Monoclinic Ba2Sr2SeSTe2 from first principles

This crystal was modelled from Ba2SeTe (Pmmn) by replacing 50% of the Se by S in an ordered pattern, then making a 2 + 2 superlattice of Ba and Sr (010) planes (on the ordered crystal's own axes).

How was it computed?
We optimised the atoms and lattice with plane-wave HSE06 in VASP, keeping the symmetry. For comparison we relaxed it with r2SCAN (VASP).

Computing times, on virtual CPUs of a shared Intel Xeon server
Method | k-points | One run
HSE06 (VASP) | 5×2×2 | 39 min on 16 CPUs
r2SCAN (VASP) | 6×3×2 | 4.5 min on 16 CPUs
MS1 (VASP) | 6×3×2 | 27 min on 4 CPUs
r2SCAN0 (VASP) | 3×2×1 | 5.2 min on 8 CPUs
One run is the wall time to compute the 16-atom cell from scratch, at fixed geometry with those k-points, plus any analysis of its bands, orbitals and charges, which differs between methods. Semilocal runs correct the energies, forces and stresses of HSE06 (VASP) for a coarse k-mesh, and a single run's time leaves them out.

Spin-orbit coupling is left out of the properties listed below, though the crystal holds Te. The formation energy's elemental references include the S8 molecule. The HSE06 k-mesh is coarse, which can put its gap about 0.05 eV off.

Where are the atoms?
The crystal is monoclinic (Pm). Its primitive cell in extended XYZ format, in Å:
16
Lattice="0 -4.6485 0 -9.4057 0 0.0007 0.001 0 -13.2946" pbc="T T T"
S -1.124 0 -10.053
S -1.137 0 -3.207
Se -8.289 -2.324 -13.209
Se -8.275 -2.324 -6.747
Te -5.895 0 -10.04
Te -5.889 0 -3.243
Te -3.501 -2.324 -13.218
Te -3.508 -2.324 -6.729
Sr -1.07 0 -13.207
Sr -8.395 -2.324 -10.038
Sr -6.008 0 -13.262
Sr -3.336 -2.324 -10.007
Ba -1.057 0 -6.77
Ba -8.424 -2.324 -3.251
Ba -6.012 0 -6.673
Ba -3.315 -2.324 -3.287

What is known of its stability?
At 0 K, the machine-learned potential PET-OMat-S finds no imaginary vibration in a supercell of 32 atoms.

What does the calculation predict?
Band gap (eV): HSE06 gives 2.39, r2SCAN gives 2.02
Formation energy (eV/atom): HSE06 gives −2.096, r2SCAN gives −2.197
Volume per atom (Å³): HSE06 gives 36.33, r2SCAN gives 36.58

In HSE06 the gap is direct in this ordered cell; the valence edge is mainly Te p; the conduction edge is mainly Ba d and Sr d. r2SCAN0 typically makes a semiconductor's gap 0.7 eV too wide. The hybrid r2SCAN0 in the program VASP disagrees on the band gap, giving 3.29 eV.